Crystal record: Hf3ZrSe7Te (P3m1)

The starting structure is that of HfSe2 (P-3m1), with 1/8 of the Se replaced by Te and 1/4 of the Hf replaced by Zr in one ordered arrangement.

We optimised the atoms and lattice with plane-wave r2SCAN+rVV10 in VASP, keeping the symmetry. We then ran the hybrid HSE06 (VASP) on the result. For comparison we relaxed it with rev-vdW-DF2 (VASP).

Computing times, on virtual CPUs of a shared Intel Xeon server
Method | k-points | One run
r2SCAN+rVV10 (VASP) | 10×10×1 | 2.9 min on 6 CPUs
rev-vdW-DF2 (VASP) | 10×10×1 | 88 s on 12 CPUs
r2SCAN (VASP) | 10×10×1 | 30 min on 1 CPU
TM (VASP) | 10×10×1 | 42 min on 1 CPU
HSE06 (VASP) | 10×10×1 | 20 min on 16 CPUs
One run is the wall time to compute the 12-atom cell from scratch, at fixed geometry with those k-points, plus any analysis of its bands, orbitals and charges, which differs between methods. HSE06 (VASP) takes its exact exchange from every second k-point along each axis.

HSE06 tends to make a metal's bands too wide and its moments too large, so a GGA is often nearer to measurement. The density of states is a broadened average over interpolated bands, and can be 20% or more from the value at the Fermi level itself.

Trigonal, P3m1 (No. 156), with a = 3.780 Å, c = 25.196 Å
Se 1c (2/3, 1/3, 0.1946), 1c (2/3, 1/3, 0.4402), 1b (1/3, 2/3, 0.3172), 1c (2/3, 1/3, 0.6858), 1b (1/3, 2/3, 0.5627), 1c (2/3, 1/3, 0.9300), 1b (1/3, 2/3, 0.8083)
Zr 1a (0, 0, 0.9905)
Te 1b (1/3, 2/3, 0.0663)
Hf 1a (0, 0, 0.2560), 1a (0, 0, 0.5015), 1a (0, 0, 0.7470)

Property | Method and value
Formation energy (eV/atom) | r2SCAN+rVV10 gives −1.490, rev-vdW-DF2 gives −1.290
Volume per atom (Å³) | r2SCAN+rVV10 gives 25.98, rev-vdW-DF2 gives 25.47
Density of states within 0.4 eV of E_F (states/eV per atom) | r2SCAN+rVV10 gives 0.16, HSE06 gives 0.12, rev-vdW-DF2 gives 0.19

It has no band gap in r2SCAN+rVV10, and the states at the Fermi level are mainly Hf d and Zr d. It has none in HSE06 either.